Relaxed structures: Pt2PdNiSi4

Shear strain was applied to Pt2PdNiSi4 between [100] and [010]. The strain is the decrease of the right angle between them, in hundredths of a radian. Indices refer to the conventional cell of the ordered crystal (Pm). Only the atoms relaxed in the strained cells.

Pt2PdNiSi4 (Pm), relaxed in PBEsol (VASP):
{"group": "Pm", "cell": {"a": 5.442, "b": 3.508, "c": 5.89, "beta": 90.23}, "sites": [["Ni", "1b", 0.9956, 0.5, 0.1961], ["Pd", "1b", 0.4939, 0.5, 0.3048], ["Pt", "1a", 0.0035, 0, 0.8176], ["Pt", "1a", 0.5003, 0, 0.6887], ["Si", "1a", 0.1664, 0, 0.4057], ["Si", "1a", 0.6922, 0, 0.0922], ["Si", "1b", 0.3161, 0.5, 0.9259], ["Si", "1b", 0.8319, 0.5, 0.569]]}

Pt2PdNiSi4 (Pm), relaxed in LAK (VASP):
{"group": "Pm", "cell": {"a": 5.522, "b": 3.512, "c": 6.017, "beta": 90.42}, "sites": [["Ni", "1b", 0.9984, 0.5, 0.1993], ["Pd", "1b", 0.4996, 0.5, 0.2997], ["Pt", "1a", 0.0004, 0, 0.8168], ["Pt", "1a", 0.4959, 0, 0.692], ["Si", "1a", 0.1632, 0, 0.4156], ["Si", "1a", 0.6912, 0, 0.0833], ["Si", "1b", 0.3159, 0.5, 0.9273], ["Si", "1b", 0.8354, 0.5, 0.5659]]}

Pt2PdNiSi4 (Pm), relaxed in BLYP (SIESTA):
{"group": "Pm", "cell": {"a": 5.675, "b": 3.598, "c": 6.126, "beta": 90.26}, "sites": [["Ni", "1b", 0.0035, 0.5, 0.2057], ["Pd", "1b", 0.5026, 0.5, 0.2962], ["Pt", "1a", 0.4907, 0, 0.6906], ["Pt", "1a", 0.9954, 0, 0.8141], ["Si", "1a", 0.172, 0, 0.4074], ["Si", "1a", 0.7009, 0, 0.0911], ["Si", "1b", 0.3087, 0.5, 0.9249], ["Si", "1b", 0.8262, 0.5, 0.57]]}

Pt2PdNiSi4 (Pm), +1.2% shear strain between [100] and [010], relaxed in PBEsol (VASP):
8
Lattice="5.4421 0.0326 0.0001 0.0211 3.5075 0 -0.0243 -0.0001 5.8902" pbc="T T T"
Si 3.785 3.524 0.543
Ni 5.424 1.791 1.155
Pd 2.691 1.767 1.796
Si 0.917 3.512 2.39
Si 4.525 1.79 3.351
Pt 2.727 3.516 4.057
Pt -0.001 0.007 4.816
Si 1.708 1.762 5.454

Pt2PdNiSi4 (Pm), +1.2% shear strain between [100] and [010], relaxed in BLYP (SIESTA):
8
Lattice="5.6759 0.0334 -0.0009 0.022 3.5979 0 -0.0264 -0.0001 6.1256" pbc="T T T"
Si 3.996 3.614 0.556
Ni 0.027 1.809 1.26
Pd 2.856 1.811 1.816
Si 0.989 3.603 2.494
Si 4.687 1.84 3.49
Pt 2.787 3.597 4.232
Pt 5.627 0.045 4.986
Si 1.738 1.804 5.665

Pt2PdNiSi4 (Pm), +2.4% shear strain between [100] and [010], relaxed in PBEsol (VASP):
8
Lattice="5.4421 0.0652 0.0001 0.0422 3.5075 0 -0.0243 -0.0003 5.8902" pbc="T T T"
Si 3.804 3.539 0.542
Ni 5.436 1.827 1.155
Pd 2.703 1.78 1.797
Si 0.937 3.516 2.39
Si 4.538 1.826 3.35
Pt 2.747 3.524 4.058
Pt -0.002 0.014 4.816
Si 1.719 1.77 5.455

Pt2PdNiSi4 (Pm), +2.4% shear strain between [100] and [010], relaxed in BLYP (SIESTA):
8
Lattice="5.6759 0.0669 -0.0009 0.044 3.5979 0 -0.0264 -0.0003 6.1256" pbc="T T T"
Si 4.016 3.629 0.554
Ni 0.039 1.821 1.259
Pd 2.868 1.821 1.818
Si 1.011 3.608 2.494
Si 4.701 1.883 3.488
Pt 2.808 3.594 4.234
Pt 5.627 0.091 4.986
Si 1.748 1.808 5.666

Pt2PdNiSi4 (Pm), +3.6% shear strain between [100] and [010], relaxed in PBEsol (VASP):
8
Lattice="5.4421 0.0978 0.0001 0.0632 3.5075 0 -0.0243 -0.0004 5.8902" pbc="T T T"
Si 3.822 3.555 0.54
Ni 5.449 1.865 1.154
Pd 2.715 1.792 1.798
Si 0.958 3.52 2.39
Si 4.552 1.863 3.348
Pt 2.765 3.532 4.059
Pt -0.003 0.021 4.816
Si 1.73 1.778 5.456

Pt2PdNiSi4 (Pm), +3.6% shear strain between [100] and [010], relaxed in LAK (VASP):
8
Lattice="5.524 0.0979 -0.0088 0.0642 3.5103 -0.0001 -0.0343 -0.0004 6.018" pbc="T T T"
Si 3.876 3.564 0.492
Ni 5.541 1.866 1.187
Pd 2.784 1.797 1.803
Si 0.949 3.517 2.501
Si 4.639 1.887 3.393
Pt 2.775 3.502 4.166
Pt 5.496 0.138 4.907
Si 1.744 1.769 5.58

Pt2PdNiSi4 (Pm), +3.6% shear strain between [100] and [010], relaxed in BLYP (SIESTA):
8
Lattice="5.6759 0.1003 -0.0009 0.066 3.5979 0 -0.0264 -0.0004 6.1256" pbc="T T T"
Si 4.033 3.644 0.551
Ni 0.053 1.832 1.258
Pd 2.88 1.832 1.821
Si 1.032 3.614 2.494
Si 4.719 1.925 3.485
Pt 2.826 3.591 4.237
Pt 5.625 0.137 4.987
Si 1.759 1.812 5.667
